Computed properties of In3B4As3Sb4 (R3m)

This crystal was built from In3Ga4As3Sb4 (R3m; itself made from GaSb by substitution) by replacing Ga by B.

Method
We optimised the atoms and lattice with plane-wave PBE, keeping the symmetry. For comparison we relaxed it with the machine-learned potential PET-OMAD-S.

Computing times, on virtual CPUs of a shared Intel Xeon (Granite Rapids) server
Method | k-points | One run
PBE | 9×9×9 | 3.1 min on 4 CPUs
PET-OMAD-S | n/a | under 1 s on 1 CPU
One run is the wall time to compute the 14-atom cell from scratch, at fixed geometry with those k-points, plus any analysis of its bands, orbitals and charges, which differs between methods.

The density of states is a broadened average over interpolated bands, and can be 20% or more from the value at the Fermi level itself.

Structure
The crystal is trigonal, R3m (No. 160, hexagonal axes), with a = 3.958 Å, c = 70.966 Å. Its sites are B 3a (0, 0, 0.9946), 3a (0, 0, 0.2855), 3a (0, 0, 0.5811), 3a (0, 0, 0.1445); As 3a (0, 0, 0.6105), 3a (0, 0, 0.7441), 3a (0, 0, 0.0239); In 3a (0, 0, 0.8647), 3a (0, 0, 0.4272), 3a (0, 0, 0.7070); Sb 3a (0, 0, 0.3177), 3a (0, 0, 0.9047), 3a (0, 0, 0.1767), 3a (0, 0, 0.4677).

Stability
At 0 K, PET-OMAD-S finds it unstable, with imaginary vibration in a supercell of 56 atoms (down to 42i cm⁻¹). In PBE it is unstable against its elements.

Properties
Property | Method and value
Formation energy (eV/atom) | PBE gives 0.330, PET-OMAD-S gives 0.314
Volume per atom (Å³) | PBE gives 22.93, PET-OMAD-S gives 21.80
Bulk modulus (GPa) | PET-OMAD-S gives 69
Density of states within 0.4 eV of E_F (states/eV per atom) | PBE gives 0.16

It has no band gap in PBE.